ZrSnTe4 (Cmc21)

The starting structure is a calculated one, made by putting other elements into a structure from the Materials Project or the Crystallography Open Database and relaxing it with the learned potential PET-OMat.

Method
We optimised the atoms and lattice with plane-wave r2SCAN+D3(BJ) in VASP, keeping the symmetry. We then ran G0W0@r2SCAN (VASP) on the result. For comparison we relaxed it with rev-vdW-DF2 (Quantum ESPRESSO).

Computing times, on virtual CPUs of a shared Intel Xeon server
Method | k-points | One run
r2SCAN+D3(BJ) (VASP) | 6×6×2 | not given
rev-vdW-DF2 (Quantum ESPRESSO) | 6×6×2 | 3.2 min on 16 CPUs
r2SCAN+rVV10 (VASP) | 6×6×2 | not given
MS-B86bl (VASP) | 6×6×2 | not given
HSE12 (VASP) | 4×4×1 | not given
HSE06+D3(BJ) (VASP) | 4×4×1 | not given
G0W0@r2SCAN (VASP) | 5×5×2 | not given
One run is the wall time to compute the 12-atom cell from scratch, at fixed geometry with those k-points, plus any analysis of its bands, orbitals and charges, which differs between methods.

The G0W0@r2SCAN gap is rough, as its basis and k-mesh aren't fully converged. Spin-orbit coupling is left out of the properties listed below, though the crystal holds Te.

Properties
Band gap (eV): r2SCAN+D3(BJ) gives 0.36, G0W0@r2SCAN gives 0.61, rev-vdW-DF2 gives 0.07
Formation energy (eV/atom): r2SCAN+D3(BJ) gives −0.642, rev-vdW-DF2 gives −0.540
Volume per atom (Å³): r2SCAN+D3(BJ) gives 31.91, rev-vdW-DF2 gives 31.70
Harmonic-mean electron mass (m_e): r2SCAN+D3(BJ) gives 0.372

In r2SCAN+D3(BJ) the gap is indirect; the valence edge is mainly Te p and Zr d; the conduction edge is mainly Zr d and Te p.

Stability
At 0 K, the machine-learned potential PET-MAD-S 1.6+D3(BJ) finds no imaginary vibration in a supercell of 24 atoms.

Structure
The crystal is orthorhombic (Cmc21). Its primitive cell in POSCAR format:
ZrSnTe4
1.0
-4.0777 0 0
-2.0388 8.2032 0
0 0 -11.4479
Zr Sn Te
2 2 8
Direct
0.8504 0.2991 0.9989
0.1496 0.7009 0.4989
0.7249 0.5502 0.8086
0.2751 0.4498 0.3086
0.8899 0.2202 0.2626
0.1101 0.7798 0.7626
0.7746 0.4507 0.5677
0.2254 0.5493 0.0677
0.5997 0.8007 0.3178
0.4003 0.1993 0.8178
0.5176 0.9647 0.5258
0.4824 0.0353 0.0258